Relaxed structures: Al4Ni3Ag

In Al4Ni3Ag, a fraction x of the Al atoms was replaced by Rh. Every composition used one cell of 16 atoms with 8 of these sites, and the atoms and the lattice relaxed.

Al4Ni3Ag (P-4m2), relaxed in PBEsol (VASP):
{"group": "P-4m2", "cell": {"a": 3.689, "c": 7.748}, "sites": [["Ag", "1a", 0, 0, 0], ["Al", "1c", 0.5, 0.5, 0.5], ["Al", "1d", 0, 0, 0.5], ["Al", "2g", 0, 0.5, 0.2211], ["Ni", "1b", 0.5, 0.5, 0], ["Ni", "2g", 0, 0.5, 0.7179]]}

Al2Rh2Ni3Ag (P-4m2), spin-polarized, relaxed in PBEsol (VASP):
{"group": "P-4m2", "cell": {"a": 3.981, "c": 6.422}, "sites": [["Ag", "1a", 0, 0, 0], ["Al", "1c", 0.5, 0.5, 0.5], ["Al", "1d", 0, 0, 0.5], ["Ni", "1b", 0.5, 0.5, 0], ["Ni", "2g", 0, 0.5, 0.7328], ["Rh", "2g", 0, 0.5, 0.2719]]}

Rh4Ni3Ag (P-4m2), relaxed in PBEsol (VASP):
{"group": "P-4m2", "cell": {"a": 3.705, "c": 7.445}, "sites": [["Ag", "1a", 0, 0, 0], ["Ni", "1b", 0.5, 0.5, 0], ["Ni", "2g", 0, 0.5, 0.7447], ["Rh", "1c", 0.5, 0.5, 0.5], ["Rh", "1d", 0, 0, 0.5], ["Rh", "2g", 0, 0.5, 0.2544]]}
